SnSb2TeSe3 (P1)

SnSb2TeSe3 was built from SnSb2Te4 (R-3m) by replacing 75% of the Te by Se in an ordered pattern.

Structure relaxed by r2SCAN+rVV10 in the program VASP. Also run on that structure: the hybrid HSE06 (VASP) and TASK (GPAW).

Computing times, on virtual CPUs of a shared Intel Xeon server
Method | k-points | One run
r2SCAN+rVV10 (VASP) | 3×3×2 | not given
r2SCAN+rVV10 (VASP, second run) | 3×3×2 | not given
TASK (GPAW) | 3×3×2 | 42 min on 8 CPUs
r2SCAN0 (VASP) | 2×2×1 | not given
HSE06 (VASP) | 2×2×1 | not given
One run is the wall time to compute the 21-atom cell from scratch, at fixed geometry with those k-points, plus any analysis of its bands, orbitals and charges, which differs between methods.

Spin-orbit coupling is left out of the properties listed below, though the crystal holds Sb and Te. TASK is a meta-GGA for band gaps, whose exchange depends strongly on the kinetic energy density, with LDA correlation.

Band gap (eV): r2SCAN+rVV10 gives 0.19, HSE06 gives 0.27, TASK gives 0.46
Formation energy (eV/atom): r2SCAN+rVV10 gives −0.290
Volume per atom (Å³): r2SCAN+rVV10 gives 28.67

The r2SCAN+rVV10 gap is so narrow that the bands may be crossed or inverted.

Its r2SCAN+rVV10 energy of mixing from SnSb2Te4 and SnSb2Se4 in the R-3m structure is −8 meV/atom.

The crystal is triclinic (P1). Its primitive cell in POSCAR format:
SnSb2TeSe3
1.0
-0.0026 7.1889 0.0372
6.221 3.5921 0.0265
-2.0901 -1.2647 -13.4681
Sn Sb Te Se
3 6 3 9
Direct
0.0007 0.9992 0.9988
0.3319 0.3346 0.9994
0.6674 0.6655 0.9983
0.335 0.9094 0.7305
0.6561 0.2486 0.7313
0.9944 0.5715 0.7321
0.3438 0.7565 0.2668
0.6714 0.0847 0.2665
0.9994 0.4282 0.2663
0.9897 0.8663 0.6026
0.0055 0.1373 0.3969
0.3429 0.4631 0.3966
0.3304 0.2034 0.6212
0.6604 0.5407 0.6211
0.6713 0.7941 0.3775
0.0064 0.708 0.1283
0.3328 0.0464 0.1299
0.6673 0.3758 0.1301
0.6683 0.9529 0.8674
0.9971 0.2875 0.8692
0.328 0.6262 0.8691